B3Al5As3Sb5 (R3m)

B3Al5As3Sb5 was modelled from Ga3Al5As3Sb5 (R3m; itself made from AlSb by substitution) by replacing Ga by B.

How was it computed?
Structure relaxed by r2SCAN in our DFT code. Relaxed separately: the hybrid r2SCAN0+SOC (our DFT code) and PBEsol (our DFT code).

Computing times, on virtual CPUs of a shared AMD EPYC server
Method | k-points | One run
r2SCAN (our DFT code) | 6×6×6 | 2.8 min on 1 CPU
PBEsol (our DFT code) | 6×6×6 | 1.7 min on 1 CPU
r2SCAN+D3(BJ)+SOC (our DFT code) | 6×6×6 | 2.1 min on 4 CPUs
HSE06 (VASP) | 4×4×4 | not given
r2SCAN0+SOC (our DFT code) | 4×4×4 | 7.8 min on 16 CPUs
One run is the wall time to compute the 16-atom cell from scratch, at fixed geometry with those k-points, plus any analysis of its bands, orbitals and charges, which differs between methods. Semilocal runs correct the energies, forces and stresses of HSE06 (VASP) and r2SCAN0+SOC (our DFT code) for a coarse k-mesh, and a single run's time leaves them out.

r2SCAN0 is a global hybrid on r2SCAN. r2SCAN0 typically makes a semiconductor's gap 0.7 eV too wide. A review of the runs doubts the band gap from r2SCAN0+SOC (our DFT code), as the k-points may have missed a band edge, or a crossing of bands. A review of the runs doubts the band gap from r2SCAN0+SOC (our DFT code), as the k-mesh, or the interpolation on it, may be too coarse.

What does the calculation predict?
Band gap (eV): r2SCAN gives 0.00, r2SCAN0+SOC gives 0.68, PBEsol gives 0.00
Formation energy (eV/atom): r2SCAN gives 0.026, PBEsol gives 0.142
Volume per atom (Å³): r2SCAN gives 22.95, r2SCAN0+SOC gives 22.53, PBEsol gives 22.65
Bulk modulus (GPa): r2SCAN gives 71, PBEsol gives 68

It has no band gap in r2SCAN. VdW-DF2 in the program VASP disagrees on the volume per atom, giving 25.12 Å³.

What is known of its stability?
At 0 K, the machine-learned potential PET-OMat-S finds no imaginary vibration in a supercell of 64 atoms. In r2SCAN it is unstable against its elements.

Where are the atoms?
The crystal is trigonal (R3m). Its primitive cell in extended XYZ format, in Å:
16
Lattice="-3.9966 0 0 1.9983 -3.4612 0 1.9983 1.1537 26.5412" pbc="T T T"
Al 0 0 0.358
Al 0 0 9.81
Al -1.998 -1.154 13.098
Al 0 -2.307 16.373
Al 1.998 -1.154 23.15
B -1.998 -1.154 3.738
B 0 -2.307 6.416
B 0 0 19.76
As 0 -2.307 4.351
As -1.998 -1.154 10.645
As 0 -2.307 13.928
Sb -1.998 -1.154 1.459
Sb 0 0 7.13
Sb 0 0 17.473
Sb 1.998 -1.154 20.475
Sb 0 -2.307 24.26